Relaxed structures: PdSnS4

In PdSnS4, a fraction x of the Pd atoms was replaced by Pt. Every composition used one cell of 12 atoms with 2 of these sites, and the atoms and the lattice relaxed.

PdSnS4 (P-1), relaxed in r2SCAN+D3(BJ) (VASP):
{"group": "P-1", "cell": {"a": 3.602, "b": 5.902, "c": 6.183, "alpha": 79.85, "beta": 90.0, "gamma": 72.24}, "sites": [["Pd", "1a", 0, 0, 0], ["S", "2i", 0.127, 0.7458, 0.3573], ["S", "2i", 0.3817, 0.2367, 0.1071], ["Sn", "1f", 0.5, 0, 0.5]]}

PdSnS4 (P-1), relaxed in rev-vdW-DF2 (VASP):
{"group": "P-1", "cell": {"a": 3.63, "b": 5.834, "c": 6.226, "alpha": 100.43, "beta": 90.0, "gamma": 108.11}, "sites": [["Pd", "1a", 0, 0, 0], ["S", "2i", 0.1302, 0.2607, 0.3568], ["S", "2i", 0.3794, 0.7585, 0.1042], ["Sn", "1f", 0.5, 0, 0.5]]}

PdSnS4 (P-1), relaxed in HSE06+D3(BJ) (VASP):
{"group": "P-1", "cell": {"a": 3.561, "b": 5.732, "c": 6.103, "alpha": 100.49, "beta": 90.01, "gamma": 108.05}, "sites": [["Pd", "1a", 0, 0, 0], ["S", "2i", 0.1299, 0.2607, 0.3586], ["S", "2i", 0.3792, 0.7578, 0.1044], ["Sn", "1f", 0.5, 0, 0.5]]}

PdSnS4 (P-1), relaxed in LDA (SIESTA):
{"group": "P-1", "cell": {"a": 3.597, "b": 5.589, "c": 6.159, "alpha": 101.05, "beta": 90.0, "gamma": 108.75}, "sites": [["Pd", "1a", 0, 0, 0], ["S", "2i", 0.1363, 0.273, 0.3575], ["S", "2i", 0.3739, 0.7476, 0.099], ["Sn", "1f", 0.5, 0, 0.5]]}

PdPtSn2S8 (P-1), relaxed in rev-vdW-DF2 (VASP):
{"group": "P-1", "cell": {"a": 5.873, "b": 7.224, "c": 7.225, "alpha": 60.32, "beta": 89.88, "gamma": 71.75}, "sites": [["Pd", "1g", 0, 0.5, 0.5], ["Pt", "1a", 0, 0, 0], ["S", "2i", 0.2389, 0.7435, 0.3608], ["S", "2i", 0.2394, 0.2408, 0.8632], ["S", "2i", 0.2573, 0.7579, 0.887], ["S", "2i", 0.2589, 0.2571, 0.3865], ["Sn", "1b", 0, 0, 0.5], ["Sn", "1c", 0, 0.5, 0]]}

PdPtSn2S8 (P-1), relaxed in HSE06+D3(BJ) (VASP):
{"group": "P-1", "cell": {"a": 5.758, "b": 7.084, "c": 7.084, "alpha": 60.37, "beta": 71.68, "gamma": 89.87}, "sites": [["Pd", "1g", 0, 0.5, 0.5], ["Pt", "1a", 0, 0, 0], ["S", "2i", 0.2401, 0.362, 0.7429], ["S", "2i", 0.2405, 0.8634, 0.2412], ["S", "2i", 0.2579, 0.8861, 0.7565], ["S", "2i", 0.2596, 0.386, 0.2558], ["Sn", "1b", 0, 0, 0.5], ["Sn", "1c", 0, 0.5, 0]]}

PdPtSn2S8 (P-1), relaxed in LDA (SIESTA):
{"group": "P-1", "cell": {"a": 5.624, "b": 7.151, "c": 7.152, "alpha": 60.36, "beta": 89.71, "gamma": 70.92}, "sites": [["Pd", "1g", 0, 0.5, 0.5], ["Pt", "1a", 0, 0, 0], ["S", "2i", 0.2496, 0.7386, 0.3611], ["S", "2i", 0.2503, 0.2357, 0.8634], ["S", "2i", 0.2695, 0.7545, 0.8896], ["S", "2i", 0.271, 0.254, 0.3893], ["Sn", "1b", 0, 0, 0.5], ["Sn", "1c", 0, 0.5, 0]]}

PtSnS4 (C2/m), relaxed in r2SCAN+D3(BJ) (VASP):
{"group": "C2/m", "cell": {"a": 11.356, "b": 3.604, "c": 6.215, "beta": 100.9}, "sites": [["Pt", "2a", 0, 0, 0], ["S", "4i", 0.1163, 0.5, 0.8938], ["S", "4i", 0.1251, 0, 0.3555], ["Sn", "2d", 0, 0.5, 0.5]]}

PtSnS4 (started in C2/m), relaxed in HSE06+D3(BJ) (VASP):
{"group": "P-1", "cell": {"a": 3.565, "b": 5.777, "c": 6.142, "alpha": 100.65, "beta": 90.0, "gamma": 107.94}, "sites": [["Pt", "1a", 0, 0, 0], ["S", "2i", 0.1283, 0.257, 0.357], ["S", "2i", 0.381, 0.7616, 0.1048], ["Sn", "1f", 0.5, 0, 0.5]]}
